Relaxed structures: BaSrSc2Te6

In BaSrSc2Te6, every Te atom was replaced by S or Se. Each began in the structure of BaSrSc2Te6, and the atoms and the lattice relaxed within its symmetry.

BaSrSc2Te6 (Cm), relaxed in r2SCAN (our DFT code):
{"group": "Cm", "cell": {"a": 15.814, "b": 5.815, "c": 8.445, "beta": 102.74}, "sites": [["Ba", "2a", 0.1323, 0, 0.3479], ["Sc", "2a", 0.1524, 0.5, 0.9046], ["Sc", "2a", 0.349, 0, 0.0978], ["Sr", "2a", 0.3617, 0.5, 0.6605], ["Te", "2a", 0.0391, 0.5, 0.1588], ["Te", "2a", 0.1515, 0.5, 0.5737], ["Te", "2a", 0.1671, 0, 0.9472], ["Te", "2a", 0.3356, 0.5, 0.0522], ["Te", "2a", 0.354, 0, 0.4348], ["Te", "2a", 0.4574, 0, 0.8225]]}

BaSrSc2S6 (Cm), relaxed in PBEsol (our DFT code):
{"group": "Cm", "cell": {"a": 13.452, "b": 5.196, "c": 7.341, "beta": 106.71}, "sites": [["Ba", "2a", 0.3855, 0.5, 0.6494], ["S", "2a", 0.0446, 0.5, 0.1598], ["S", "2a", 0.1477, 0.5, 0.5642], ["S", "2a", 0.154, 0, 0.9368], ["S", "2a", 0.3427, 0, 0.4266], ["S", "2a", 0.3446, 0.5, 0.0641], ["S", "2a", 0.4607, 0, 0.8634], ["Sc", "2a", 0.1547, 0.5, 0.8951], ["Sc", "2a", 0.3443, 0, 0.103], ["Sr", "2a", 0.1212, 0, 0.3374]]}

BaSrSc2S6 (Cm), relaxed in optB88-vdW (CP2K):
{"group": "Cm", "cell": {"a": 13.47, "b": 5.276, "c": 7.54, "beta": 107.1}, "sites": [["Ba", "2a", 0.3882, 0.5, 0.6474], ["S", "2a", 0.0461, 0.5, 0.1582], ["S", "2a", 0.1456, 0.5, 0.5691], ["S", "2a", 0.1543, 0, 0.9345], ["S", "2a", 0.3409, 0, 0.4212], ["S", "2a", 0.3465, 0.5, 0.0691], ["S", "2a", 0.4606, 0, 0.8661], ["Sc", "2a", 0.1561, 0.5, 0.8942], ["Sc", "2a", 0.3442, 0, 0.1054], ["Sr", "2a", 0.1173, 0, 0.335]]}

BaSrSc2Se6 (Cm), relaxed in PBEsol (our DFT code):
{"group": "Cm", "cell": {"a": 13.977, "b": 5.458, "c": 7.635, "beta": 105.77}, "sites": [["Ba", "2a", 0.1168, 0, 0.3503], ["Sc", "2a", 0.1559, 0.5, 0.9032], ["Sc", "2a", 0.3462, 0, 0.0986], ["Se", "2a", 0.0432, 0.5, 0.1523], ["Se", "2a", 0.1541, 0.5, 0.572], ["Se", "2a", 0.1556, 0, 0.9353], ["Se", "2a", 0.3474, 0.5, 0.0646], ["Se", "2a", 0.3524, 0, 0.4358], ["Se", "2a", 0.4532, 0, 0.8258], ["Sr", "2a", 0.3752, 0.5, 0.6621]]}

BaSrSc2Se6 (Cm), relaxed in optB88-vdW (CP2K):
{"group": "Cm", "cell": {"a": 13.984, "b": 5.576, "c": 7.844, "beta": 106.35}, "sites": [["Ba", "2a", 0.3869, 0.5, 0.6472], ["Sc", "2a", 0.1551, 0.5, 0.8999], ["Sc", "2a", 0.3443, 0, 0.1003], ["Se", "2a", 0.0498, 0.5, 0.1737], ["Se", "2a", 0.1466, 0.5, 0.5686], ["Se", "2a", 0.1525, 0, 0.9325], ["Se", "2a", 0.343, 0, 0.4236], ["Se", "2a", 0.347, 0.5, 0.0712], ["Se", "2a", 0.4554, 0, 0.8497], ["Sr", "2a", 0.1195, 0, 0.3332]]}

BaSrSc2Se6 (Cm), held on the lattice of BaSrSc2Te6, relaxed in r2SCAN (our DFT code):
{"group": "Cm", "cell": {"a": 15.812, "b": 5.814, "c": 8.448, "beta": 102.76}, "sites": [["Ba", "2a", 0.1335, 0, 0.3391], ["Sc", "2a", 0.1584, 0.5, 0.8861], ["Sc", "2a", 0.3417, 0, 0.1163], ["Se", "2a", 0.0197, 0.5, 0.1353], ["Se", "2a", 0.1637, 0.5, 0.5857], ["Se", "2a", 0.1749, 0, 0.9668], ["Se", "2a", 0.3261, 0.5, 0.032], ["Se", "2a", 0.3435, 0, 0.4195], ["Se", "2a", 0.4765, 0, 0.8418], ["Sr", "2a", 0.3622, 0.5, 0.6774]]}

BaSrSc2Se6 (Cm), held on the lattice of BaSrSc2Te6, relaxed in PBEsol (our DFT code):
{"group": "Cm", "cell": {"a": 15.279, "b": 5.786, "c": 8.28, "beta": 103.16}, "sites": [["Ba", "2a", 0.1343, 0, 0.3409], ["Sc", "2a", 0.1546, 0.5, 0.8935], ["Sc", "2a", 0.346, 0, 0.1104], ["Se", "2a", 0.0307, 0.5, 0.1334], ["Se", "2a", 0.1586, 0.5, 0.584], ["Se", "2a", 0.1736, 0, 0.9641], ["Se", "2a", 0.3281, 0.5, 0.0377], ["Se", "2a", 0.3486, 0, 0.4229], ["Se", "2a", 0.4638, 0, 0.8354], ["Sr", "2a", 0.3617, 0.5, 0.6778]]}

BaSrSc2Se6 (Cm), held on the lattice of BaSrSc2Te6, relaxed in optB88-vdW (CP2K):
{"group": "Cm", "cell": {"a": 15.698, "b": 5.808, "c": 8.47, "beta": 102.39}, "sites": [["Ba", "2a", 0.1312, 0, 0.34], ["Sc", "2a", 0.1573, 0.5, 0.8876], ["Sc", "2a", 0.3427, 0, 0.116], ["Se", "2a", 0.0221, 0.5, 0.1356], ["Se", "2a", 0.1632, 0.5, 0.5858], ["Se", "2a", 0.1742, 0, 0.9643], ["Se", "2a", 0.3268, 0.5, 0.0349], ["Se", "2a", 0.3459, 0, 0.4216], ["Se", "2a", 0.4728, 0, 0.8354], ["Sr", "2a", 0.3639, 0.5, 0.6787]]}
